Relaxed structures: MgZn4O5

One point defect at a time was put into MgZn4O5: O vacancy (site 2 of 5); O vacancy (site 4 of 5). The perfect cell has 30 atoms. Its lattice was held, and the atoms relaxed.

A neutral O vacancy (site 2 of 5) in MgZn4O5 (R3m), 30-atom cell, relaxed in PBE (Quantum ESPRESSO):
29
Lattice="-4.901 2.8296 0 4.901 2.8296 0 -1.6337 -0.9432 -13.3005" pbc="T T T"
O -3.267 1.885 -11.309
O -0.001 1.888 -11.309
O 3.27 1.888 -11.31
Zn 1.635 0.944 -10.651
Zn -1.633 0.943 -10.644
Zn 0 3.773 -10.644
O -1.633 0.941 -8.627
O 1.636 0.944 -8.632
O -0.001 3.774 -8.627
Zn 0.005 0.003 -7.958
Zn -1.634 2.826 -7.958
Zn 1.63 2.831 -7.958
O -0.001 0 -5.94
O -1.634 2.831 -5.94
O 1.635 2.829 -5.94
Mg 3.268 1.887 -5.371
Mg -3.267 1.886 -5.297
Mg 0 1.887 -5.297
O -3.269 1.885 -3.306
O -0.002 1.886 -3.306
Zn -1.635 0.771 -2.69
Zn 1.777 1.026 -2.69
Zn -0.15 3.858 -2.69
O -1.633 0.932 -0.684
O 1.644 0.949 -0.684
O -0.009 3.779 -0.684
Zn 0.01 0.006 -0.026
Zn -1.633 2.819 -0.026
Zn 1.625 2.836 -0.026

A neutral O vacancy (site 4 of 5) in MgZn4O5 (R3m), 30-atom cell, relaxed in PBE (Quantum ESPRESSO):
29
Lattice="-4.901 2.8296 0 4.901 2.8296 0 -1.6337 -0.9432 -13.3005" pbc="T T T"
Zn -1.635 -0.924 -13.263
Zn -3.251 1.876 -13.263
Zn -0.015 1.878 -13.263
O -3.229 1.864 -11.246
O -0.038 1.865 -11.246
O 3.267 1.931 -11.246
Zn 1.634 0.943 -10.624
Zn 0 3.773 -10.624
Zn -1.633 0.943 -10.374
O -3.267 3.772 -8.611
O 0 3.773 -8.611
Zn -0.126 0.073 -8.038
Zn -1.633 2.684 -8.038
Zn 1.757 2.901 -8.038
O -0.016 0.01 -6.029
O -1.633 2.811 -6.029
O 1.649 2.838 -6.029
Mg -3.277 1.892 -5.391
Mg 0.009 1.891 -5.386
Mg -1.634 4.705 -5.391
O -3.27 1.888 -3.383
O 0.003 1.888 -3.376
O -1.634 4.712 -3.383
Zn -1.636 0.942 -2.674
Zn -3.265 3.771 -2.664
Zn 0 3.776 -2.664
O -1.644 0.937 -0.659
O -3.257 3.767 -0.653
O 0 3.785 -0.653
